Relaxed structures: Fe2Pt2Ni5

In Fe2Pt2Ni5, every Fe atom was replaced by Mn or Ru. Each began in the structure of Fe2Pt2Ni5, and the atoms and the lattice relaxed within its symmetry.

Ru2Pt2Ni5 (C2/m), held on the lattice of Fe2Pt2Ni5, spin-polarized, relaxed in PBEsol (VASP):
{"group": "C2/m", "cell": {"a": 13.106, "b": 2.598, "c": 6.817, "beta": 113.59}, "sites": [["Ni", "2a", 0, 0, 0], ["Ni", "4i", 0.1434, 0, 0.6619], ["Ni", "4i", 0.1659, 0.5, 0.9791], ["Pt", "4i", 0.1859, 0, 0.3123], ["Ru", "4i", 0.0166, 0.5, 0.3336]]}
